Relaxed structures: Ga2AlP2As

In Ga2AlP2As, every Ga atom was replaced by B or In. Each began in the structure of Ga2AlP2As, and the atoms and the lattice relaxed within its symmetry.

Ga2AlP2As (P3m1), relaxed in PBEsol (Quantum ESPRESSO):
{"group": "P3m1", "cell": {"a": 3.9, "c": 9.56}, "sites": [["Al", "1b", "1/3", "2/3", 0.6734], ["As", "1c", "2/3", "1/3", 0.5823], ["Ga", "1a", 0, 0, 0.0006], ["Ga", "1c", "2/3", "1/3", 0.3262], ["P", "1a", 0, 0, 0.247], ["P", "1b", "1/3", "2/3", 0.9205]]}

B2AlP2As (P3m1), relaxed in PBEsol (Quantum ESPRESSO):
{"group": "P3m1", "cell": {"a": 3.345, "c": 8.988}, "sites": [["Al", "1b", "1/3", "2/3", 0.6887], ["As", "1c", "2/3", "1/3", 0.5397], ["B", "1a", 0, 0, 0.0217], ["B", "1c", "2/3", "1/3", 0.307], ["P", "1a", 0, 0, 0.2408], ["P", "1b", "1/3", "2/3", 0.952]]}

B2AlP2As (P3m1), relaxed in PBE (VASP):
{"group": "P3m1", "cell": {"a": 3.385, "c": 9.008}, "sites": [["Al", "1b", "1/3", "2/3", 0.6873], ["As", "1c", "2/3", "1/3", 0.5415], ["B", "1a", 0, 0, 0.0214], ["B", "1c", "2/3", "1/3", 0.3074], ["P", "1a", 0, 0, 0.241], ["P", "1b", "1/3", "2/3", 0.9514]]}

In2AlP2As (P3m1), relaxed in PBEsol (Quantum ESPRESSO):
{"group": "P3m1", "cell": {"a": 4.109, "c": 10.043}, "sites": [["Al", "1b", "1/3", "2/3", 0.6723], ["As", "1c", "2/3", "1/3", 0.5963], ["In", "1a", 0, 0, 0.9941], ["In", "1c", "2/3", "1/3", 0.3339], ["P", "1a", 0, 0, 0.2465], ["P", "1b", "1/3", "2/3", 0.9068]]}

In2AlP2As (P3m1), held on the lattice of Ga2AlP2As, relaxed in PBEsol (Quantum ESPRESSO):
{"group": "P3m1", "cell": {"a": 3.9, "c": 9.56}, "sites": [["Al", "1b", "1/3", "2/3", 0.6701], ["As", "1c", "2/3", "1/3", 0.5975], ["In", "1a", 0, 0, 0.9945], ["In", "1c", "2/3", "1/3", 0.3359], ["P", "1a", 0, 0, 0.2466], ["P", "1b", "1/3", "2/3", 0.9054]]}

In2AlP2As (P3m1), held on the lattice of Ga2AlP2As, relaxed in PBE (VASP):
{"group": "P3m1", "cell": {"a": 3.948, "c": 9.675}, "sites": [["Al", "1b", "1/3", "2/3", 0.6705], ["As", "1c", "2/3", "1/3", 0.5979], ["In", "1a", 0, 0, 0.9942], ["In", "1c", "2/3", "1/3", 0.336], ["P", "1a", 0, 0, 0.2465], ["P", "1b", "1/3", "2/3", 0.9049]]}
